Relaxed structures: InSb5Te9

Sheets with different numbers of layers were taken from layered InSb5Te9, stacked as in the bulk. Each sheet stands free in vacuum, and its atoms and in-plane lattice relaxed.

InSb5Te9 (Cm), relaxed in rVV10 (our DFT code):
{"group": "Cm", "cell": {"a": 20.553, "b": 4.387, "c": 14.293, "beta": 127.93}, "sites": [["In", "2a", 0.1332, 0, 0.4647], ["Sb", "2a", 0.0298, 0.5, 0.8647], ["Sb", "2a", 0.1983, 0, 0.1999], ["Sb", "2a", 0.3009, 0.5, 0.799], ["Sb", "2a", 0.3656, 0.5, 0.5329], ["Sb", "2a", 0.4662, 0, 0.1324], ["Te", "2a", 0.0011, 0, 0.0013], ["Te", "2a", 0.051, 0, 0.7358], ["Te", "2a", 0.1203, 0.5, 0.5956], ["Te", "2a", 0.167, 0.5, 0.3401], ["Te", "2a", 0.2175, 0.5, 0.0712], ["Te", "2a", 0.2814, 0, 0.9305], ["Te", "2a", 0.3323, 0, 0.6651], ["Te", "2a", 0.3847, 0, 0.4027], ["Te", "2a", 0.4502, 0.5, 0.2642]]}

A sheet of InSb5Te9 (Cm), 1 layer, relaxed in HSE06+D3 (VASP):
15
Lattice="4.2367 0 0 -2.1183 11.0221 0 0 0 20.4786" pbc="T T F"
Te 0 2.42 6.599
Te 2.118 6.105 6.565
Te 0 9.733 6.603
Sb 2.118 8.55 8.245
Sb 2.118 1.226 8.322
Sb 0 4.873 8.25
Te 2.118 3.683 10.211
Te 2.118 10.987 10.225
Te 0 7.27 10.324
Sb 0 2.474 12.189
In 2.118 6.209 12.219
Sb 0 9.837 12.264
Te 0 4.928 13.746
Te 2.118 1.268 13.896
Te 2.118 8.614 13.903

A sheet of InSb5Te9 (Cm), 1 layer, relaxed in rVV10 (our DFT code):
15
Lattice="4.3415 0 0 -2.1707 11.2589 0 0 0 20.4786" pbc="T T F"
Te 0 2.474 6.491
Te 2.171 6.253 6.466
Te 0 9.965 6.507
Sb 2.171 1.252 8.248
Sb 0 4.989 8.187
Sb 2.171 8.743 8.208
Te 2.171 3.782 10.226
Te 2.171 11.236 10.231
Te 0 7.44 10.306
Sb 0 2.523 12.261
In 2.171 6.299 12.271
Sb 0 10.033 12.316
Te 0 5.036 13.861
Te 2.171 1.283 14.002
Te 2.171 8.764 13.981

A sheet of InSb5Te9 (Cm), 1 layer, relaxed in r2SCAN+D3(BJ) (our DFT code):
15
Lattice="4.2592 0 0 -2.1296 11.0477 0 0 0 20.4786" pbc="T T F"
Te 2.13 6.133 6.543
Te 0 2.431 6.569
Te 0 9.776 6.582
Sb 0 4.895 8.242
Sb 2.13 1.225 8.298
Sb 2.13 8.579 8.252
Te 2.13 3.713 10.231
Te 2.13 11.027 10.229
Te 0 7.302 10.308
Sb 0 2.478 12.22
In 2.13 6.176 12.206
Sb 0 9.846 12.269
Te 0 4.947 13.78
Te 2.13 1.258 13.932
Te 2.13 8.595 13.9

A sheet of InSb5Te9 (Cm), 2 layers, relaxed in HSE06+D3 (VASP):
30
Lattice="4.2446 0 0 -2.1223 11.0245 0 0 0 30.661" pbc="T T F"
Te 0 2.417 6.536
Te 2.122 6.1 6.51
Te 0 9.738 6.546
Sb 2.122 1.213 8.246
Sb 0 4.873 8.192
Sb 2.122 8.549 8.193
Te 2.122 3.681 10.163
Te 0 7.274 10.245
Te 2.122 10.991 10.159
Sb 0 2.467 12.137
In 2.122 6.172 12.133
Sb 0 9.826 12.183
Te 0 4.924 13.688
Te 2.122 1.25 13.845
Te 2.122 8.585 13.81
Te 2.122 3.736 16.843
Te 0 7.417 16.82
Te 0 0.041 16.857
Sb 2.122 6.186 18.507
Sb 0 9.871 18.51
Sb 0 2.536 18.565
Te 2.122 1.284 20.471
Te 0 5.005 20.471
Te 2.122 8.592 20.558
Sb 2.122 3.786 22.445
Sb 0 0.121 22.504
In 0 7.5 22.451
Te 2.122 6.245 23.996
Te 0 2.574 24.143
Te 0 9.915 24.132

A sheet of InSb5Te9 (Cm), 2 layers, relaxed in rVV10 (our DFT code):
30
Lattice="4.3637 0 0 -2.1819 11.3068 0 0 0 30.661" pbc="T T F"
Te 2.182 6.278 6.44
Te 0 2.486 6.461
Te 0 10.011 6.483
Sb 2.182 1.262 8.203
Sb 0 5.019 8.152
Sb 2.182 8.783 8.175
Te 2.182 3.798 10.188
Te 2.182 11.29 10.183
Te 0 7.47 10.256
Sb 0 2.539 12.211
In 2.182 6.319 12.22
Sb 0 10.078 12.247
Te 0 5.052 13.825
Te 2.182 8.804 13.92
Te 2.182 1.284 13.957
Te 0 0.041 16.736
Te 2.182 3.83 16.714
Te 0 7.601 16.708
Sb 2.182 6.344 18.436
Sb 0 10.116 18.447
Sb 0 2.599 18.477
Te 2.182 1.317 20.454
Te 0 5.128 20.459
Te 2.182 8.807 20.525
Sb 0 0.105 22.529
Sb 2.182 3.869 22.484
In 0 7.658 22.494
Te 2.182 6.393 24.077
Te 0 2.62 24.213
Te 0 10.138 24.185

A sheet of InSb5Te9 (Cm), 2 layers, relaxed in r2SCAN+D3(BJ) (our DFT code):
30
Lattice="4.2686 0 0 -2.1343 11.0631 0 0 0 30.661" pbc="T T F"
Te 0 2.426 6.508
Te 2.134 6.13 6.481
Te 0 9.78 6.521
Sb 2.134 1.223 8.232
Sb 0 4.897 8.175
Sb 2.134 8.584 8.186
Te 2.134 3.707 10.161
Te 0 7.303 10.236
Te 2.134 11.037 10.157
Sb 0 2.477 12.142
In 2.134 6.181 12.132
Sb 0 9.855 12.184
Te 0 4.947 13.706
Te 2.134 8.604 13.818
Te 2.134 1.254 13.859
Te 0 0.043 16.843
Te 2.134 3.75 16.824
Te 0 7.445 16.806
Sb 2.134 6.212 18.506
Sb 0 9.907 18.516
Sb 0 2.547 18.557
Te 2.134 1.294 20.48
Te 0 5.03 20.485
Te 2.134 8.624 20.56
Sb 0 0.112 22.515
Sb 2.134 3.797 22.466
In 0 7.505 22.461
Te 2.134 6.269 24.026
Te 0 9.926 24.145
Te 0 2.575 24.173
